Tetragonal LaRh2Ga2 from first principles

The starting structure is a calculated one from the Open Quantum Materials Database.

Method
Structure relaxed by r2SCAN in our DFT code. Relaxed separately: the hybrid HSE06 (our DFT code), PBEsol (our DFT code) and the machine-learned potential PET-OMat-S.

Computing times, on virtual CPUs of a shared AMD EPYC server
Method | k-points | One run
r2SCAN (our DFT code) | 8×8×4 | 58 s on 1 CPU
PBEsol (our DFT code) | 8×8×4 | 37 s on 1 CPU
r2SCAN+rVV10 (our DFT code) | 8×8×4 | 43 s on 1 CPU
MS-B86bl (VASP) | 8×8×4 | not given
HSE06 (our DFT code) | 8×8×4 | 89 s on 8 CPUs
PET-OMat-S | n/a | under 1 s on 1 CPU
One run is the wall time to compute the 10-atom cell from scratch, at fixed geometry with those k-points, plus any analysis of its bands, orbitals and charges, which differs between methods.

HSE06 tends to make a metal's bands too wide and its moments too large, so a GGA is often nearer to measurement. The density of states is a broadened average over interpolated bands, and can be 20% or more from the value at the Fermi level itself.

Structure
The crystal is tetragonal (P4/nmm). Its primitive cell in fractional coordinates:
a, b, c = 4.334, 4.334, 10.02 Å; α, β, γ = 90°, 90°, 90°
Ga 0 0 0.5
Ga 0.5 0.5 0.5
Ga 0.5 0 0.8778
Ga 0 0.5 0.1222
Rh 0 0 0
Rh 0.5 0.5 0
Rh 0.5 0 0.6267
Rh 0 0.5 0.3733
La 0.5 0 0.2393
La 0 0.5 0.7607

Stability
At 0 K, PBEsol finds no imaginary vibration at the zone centre.

Properties
Property | r2SCAN | HSE06 | PBEsol | PET-OMat-S
Formation energy (eV/atom) | −0.888 | −1.000 | −0.803 | −0.812
Volume per atom (Å³) | 18.82 | 18.78 | 18.40 | 19.25
Bulk modulus (GPa) | n/a | n/a | 129 | 111
Density of states at E_F (states/eV per atom) | 0.49 | 0.40 | 0.52 | n/a
Shear modulus (GPa) | n/a | n/a | 32 | 25
Debye temperature from elasticity (K) | n/a | n/a | 245 | 215

It has no band gap in r2SCAN, and the states at the Fermi level are mainly Ga p, Rh d and La d. It has none in HSE06 either. r2SCAN in the program GPAW has no result, as it didn't converge within the allowed steps.

Experiment
The measured lattice constant a is 4.3423 Å (Nakayama, n.d.), while r2SCAN gives 4.334 Å. The measured lattice constant c is 9.9166 Å (Nakayama, n.d.), while r2SCAN gives 10.020 Å.